Relaxed structures: Zr2NbO6

In Zr2NbO6, every Nb atom was replaced by Ge or Hf. Each began in the structure of Zr2NbO6, and the atoms and the lattice relaxed within its symmetry.

Zr2GeO6 (Immm), held on the lattice of Zr2NbO6, relaxed in PBEsol (VASP):
{"group": "Immm", "cell": {"a": 3.562, "b": 5.008, "c": 10.689}, "sites": [["Ge", "2c", 0, 0, 0.5], ["O", "4g", 0, 0.2617, 0], ["O", "8l", 0, 0.2432, 0.339], ["Zr", "4i", 0, 0, 0.1648]]}
